Relaxed structures: Ba2AuGa3Al4

In Ba2AuGa3Al4, one Ba atom in 8 was replaced by Sr or La. All runs used one cell of 40 atoms, in which the atoms and the lattice relaxed.

Ba2AuGa3Al4 (P-4m2), relaxed in r2SCAN:
{"group": "P-4m2", "cell": {"a": 4.527, "c": 11.056}, "sites": [["Al", "1c", 0.5, 0.5, 0.5], ["Al", "1d", 0, 0, 0.5], ["Al", "2g", 0, 0.5, 0.1221], ["Au", "1a", 0, 0, 0], ["Ba", "2g", 0, 0.5, 0.7502], ["Ga", "1b", 0.5, 0.5, 0], ["Ga", "2g", 0, 0.5, 0.3672]]}

Ba2AuGa3Al4 (P-4m2), relaxed in PBEsol:
{"group": "P-4m2", "cell": {"a": 4.481, "c": 10.953}, "sites": [["Al", "1c", 0.5, 0.5, 0.5], ["Al", "1d", 0, 0, 0.5], ["Al", "2g", 0, 0.5, 0.1237], ["Au", "1a", 0, 0, 0], ["Ba", "2g", 0, 0.5, 0.7495], ["Ga", "1b", 0.5, 0.5, 0], ["Ga", "2g", 0, 0.5, 0.3661]]}

Ba2AuGa3Al4 (P-4m2), relaxed in HSE06:
{"group": "P-4m2", "cell": {"a": 4.515, "c": 11.125}, "sites": [["Al", "1c", 0.5, 0.5, 0.5], ["Al", "1d", 0, 0, 0.5], ["Al", "2g", 0, 0.5, 0.1241], ["Au", "1a", 0, 0, 0], ["Ba", "2g", 0, 0.5, 0.7494], ["Ga", "1b", 0.5, 0.5, 0], ["Ga", "2g", 0, 0.5, 0.3663]]}

Sr substituting for Ba in Ba2AuGa3Al4 (P-4m2), 1 in 8, relaxed in r2SCAN:
40
Lattice="9.0204 0 0 0 9.0151 0 -4.5102 -4.5075 11.0521" pbc="T T T"
Au 4.51 0.008 0.014
Ga 2.269 2.254 0.017
Ga 6.751 2.254 0.017
Au 4.51 4.5 0.014
Au 0 4.555 0.019
Ga 2.222 6.761 0
Ga 6.799 6.761 0
Au 0 8.968 0.019
Al 2.241 -0.012 1.367
Al 6.779 -0.012 1.367
Al 2.241 4.52 1.367
Al 6.779 4.52 1.367
Sr 0 6.761 2.726
Ba 0 2.254 2.752
Ba 4.51 2.254 2.774
Ba 4.51 6.761 2.754
Ga 2.238 -0.018 4.044
Ga 6.782 -0.018 4.044
Ga 2.238 4.525 4.044
Ga 6.782 4.525 4.044
Al 0 -0.022 5.517
Al 4.51 -0.021 5.513
Al -2.236 2.254 5.513
Al 2.236 2.254 5.513
Al 0 4.529 5.517
Al 4.51 4.529 5.513
Al -2.237 6.761 5.519
Al 2.237 6.761 5.519
Ga 0 -2.254 7.013
Ga 4.51 -2.254 7.004
Ga 0 2.254 6.999
Ga 4.51 2.254 6.957
Ba -2.255 -0.002 8.292
Ba 2.255 -0.002 8.292
Ba -2.255 4.51 8.292
Ba 2.255 4.51 8.292
Al 0 -2.254 9.704
Al 4.51 -2.254 9.739
Al 0 2.254 9.724
Al 4.51 2.254 9.655

Sr substituting for Ba in Ba2AuGa3Al4 (P-4m2), 1 in 8, relaxed in PBEsol:
40
Lattice="8.9315 0 0 0 8.9261 0 -4.4657 -4.4631 10.9555" pbc="T T T"
Au 4.466 0.003 0.012
Ga 2.242 2.232 0.016
Ga 6.689 2.232 0.016
Au 0 4.502 0.016
Au 4.466 4.46 0.012
Au 0 8.887 0.016
Al 2.223 -0.01 1.369
Al 6.709 -0.01 1.369
Al 2.223 4.474 1.369
Al 6.709 4.474 1.369
Ba 0 2.232 2.737
Sr 0 6.695 2.709
Ba 4.466 6.695 2.737
Ba 4.466 2.232 2.755
Ga 2.218 -0.017 4
Ga 6.714 -0.017 4
Ga 2.218 4.48 4
Ga 6.714 4.48 4
Al 0 -0.017 5.472
Al 4.466 -0.021 5.466
Al -2.216 2.232 5.465
Al 2.216 2.232 5.465
Al 0 4.48 5.472
Al 4.466 4.484 5.466
Al -2.22 6.695 5.476
Al 2.22 6.695 5.476
Ga 4.466 2.232 6.91
Ga 0 -2.232 6.963
Ga 4.466 -2.232 6.961
Ga 0 2.232 6.951
Ba -2.233 -0.002 8.211
Ba 2.232 -0.002 8.211
Ba -2.233 4.465 8.211
Ba 2.232 4.465 8.211
Al 0 -2.232 9.605
Al 4.466 -2.232 9.631
Al 0 2.232 9.614
Al 4.466 2.232 9.557
Ga -2.259 2.232 10.952
Ga 2.259 2.232 10.952

Sr substituting for Ba in Ba2AuGa3Al4 (P-4m2), 1 in 8, relaxed in HSE06:
40
Lattice="8.9935 0 0 0 8.9866 0 -4.4967 -4.4933 11.1298" pbc="T T T"
Au 4.497 0.002 0.011
Ga 2.256 2.247 0.016
Ga 6.737 2.247 0.016
Au 0 4.533 0.018
Au 4.497 4.491 0.011
Au 0 8.947 0.018
Al 2.235 -0.011 1.397
Al 6.759 -0.011 1.397
Al 2.235 4.505 1.397
Al 6.759 4.505 1.397
Sr 0 6.74 2.75
Ba 0 2.247 2.784
Ba 4.497 2.247 2.797
Ba 4.497 6.74 2.786
Ga 2.233 -0.017 4.064
Ga 6.761 -0.017 4.064
Ga 2.233 4.51 4.064
Ga 6.761 4.51 4.064
Al 0 -0.02 5.56
Al 4.497 -0.019 5.553
Al -2.232 2.247 5.552
Al 2.232 2.247 5.552
Al 0 4.513 5.56
Al 4.497 4.512 5.553
Al -2.233 6.74 5.561
Al 2.233 6.74 5.561
Ga 4.497 2.247 7.022
Ga 0 -2.247 7.073
Ga 4.497 -2.247 7.065
Ga 0 2.247 7.057
Ba -2.248 -0.002 8.34
Ba 2.248 -0.002 8.34
Ba -2.248 4.495 8.34
Ba 2.248 4.495 8.34
Al 4.497 2.247 9.71
Al 0 -2.247 9.755
Al 4.497 -2.247 9.776
Al 0 2.247 9.756
Ga -2.271 2.247 11.127
Ga 2.271 2.247 11.127

La substituting for Ba in Ba2AuGa3Al4 (P-4m2), 1 in 8, relaxed in r2SCAN:
40
Lattice="9.0136 0 0 0 9.0099 0 -4.5068 -4.5049 11.0054" pbc="T T T"
Au 4.507 0.031 0.023
Ga 2.287 2.252 0.02
Ga 6.727 2.252 0.02
Au 4.507 4.474 0.023
Au 0 4.588 0.028
Ga 2.178 6.757 0.012
Ga 6.836 6.757 0.012
Au 0 8.926 0.028
Al 2.227 -0.018 1.371
Al 6.786 -0.018 1.371
Al 2.227 4.523 1.371
Al 6.786 4.523 1.371
Ba 0 2.252 2.729
Ba 4.507 6.757 2.732
Ba 4.507 2.252 2.781
La 0 6.757 2.763
Ga 2.226 -0.029 4.015
Ga 6.788 -0.029 4.015
Ga 2.226 4.534 4.015
Ga 6.788 4.534 4.015
Al 0 -0.02 5.488
Al 4.507 -0.037 5.479
Al -2.217 2.252 5.481
Al 2.217 2.252 5.481
Al 0 4.525 5.488
Al 4.507 4.542 5.479
Al -2.233 6.757 5.489
Al 2.233 6.757 5.489
Ga 4.507 2.252 6.884
Ga 0 -2.252 6.97
Ga 4.507 -2.252 6.979
Ga 0 2.252 6.979
Ba -2.256 -0.001 8.254
Ba 2.256 -0.001 8.254
Ba -2.256 4.506 8.254
Ba 2.256 4.506 8.254
Al 0 -2.252 9.644
Al 4.507 2.252 9.572
Al 4.507 -2.252 9.724
Al 0 2.252 9.732

La substituting for Ba in Ba2AuGa3Al4 (P-4m2), 1 in 8, relaxed in PBEsol:
40
Lattice="8.9199 0 0 0 8.9157 0 -4.4599 -4.4578 10.915" pbc="T T T"
Au 4.46 0.031 0.024
Ga 2.263 2.229 0.02
Ga 6.657 2.229 0.02
Au 4.46 4.427 0.024
Au 0 4.535 0.023
Ga 2.155 6.687 0.009
Ga 6.765 6.687 0.009
Au 0 8.838 0.023
Al 2.209 -0.017 1.373
Al 6.711 -0.017 1.373
Al 2.209 4.475 1.373
Al 6.711 4.475 1.373
Ba 0 2.229 2.714
La 0 6.687 2.743
Ba 4.46 6.687 2.717
Ba 4.46 2.229 2.767
Ga 2.203 -0.029 3.974
Ga 6.717 -0.029 3.974
Ga 2.203 4.487 3.974
Ga 6.717 4.487 3.974
Al 0 -0.018 5.446
Al 4.46 -0.036 5.434
Al -2.194 2.229 5.435
Al 2.194 2.229 5.435
Al 0 4.476 5.446
Al 4.46 4.494 5.434
Al -2.211 6.687 5.447
Al 2.211 6.687 5.447
Ga 4.46 2.229 6.837
Ga 0 -2.229 6.925
Ga 4.46 -2.229 6.941
Ga 0 2.229 6.942
Ba -2.233 0 8.178
Ba 2.233 0 8.178
Ba -2.233 4.458 8.178
Ba 2.233 4.458 8.178
Al 0 -2.229 9.547
Al 4.46 2.229 9.473
Al 4.46 -2.229 9.626
Al 0 2.229 9.632

La substituting for Ba in Ba2AuGa3Al4 (P-4m2), 1 in 8, relaxed in HSE06:
40
Lattice="8.9874 0 0 0 8.982 0 -4.4937 -4.491 11.0772" pbc="T T T"
Au 4.494 0.033 0.024
Ga 2.28 2.246 0.021
Ga 6.707 2.246 0.021
Au 4.494 4.458 0.024
Au 0 4.576 0.027
Ga 2.173 6.737 0.006
Ga 6.814 6.737 0.006
Au 0 8.897 0.027
Al 2.218 -0.019 1.398
Al 6.77 -0.019 1.398
Al 2.218 4.51 1.398
Al 6.77 4.51 1.398
Ba 0 2.246 2.756
Ba 4.494 2.246 2.81
La 0 6.737 2.774
Ba 4.494 6.737 2.758
Ga 2.219 -0.031 4.034
Ga 6.769 -0.031 4.034
Ga 2.219 4.522 4.034
Ga 6.769 4.522 4.034
Al 0 -0.021 5.529
Al 4.494 -0.041 5.513
Al -2.208 2.246 5.514
Al 2.208 2.246 5.514
Al 0 4.512 5.529
Al 4.494 4.532 5.513
Al -2.228 6.737 5.531
Al 2.228 6.737 5.531
Ga 4.494 2.246 6.934
Ga 0 -2.246 7.031
Ga 4.494 -2.246 7.042
Ga 0 2.246 7.039
Ba -2.251 0 8.299
Ba 2.251 0 8.299
Ba -2.251 4.491 8.299
Ba 2.251 4.491 8.299
Al 4.494 2.246 9.612
Al 0 -2.246 9.687
Al 4.494 -2.246 9.766
Al 0 2.246 9.771
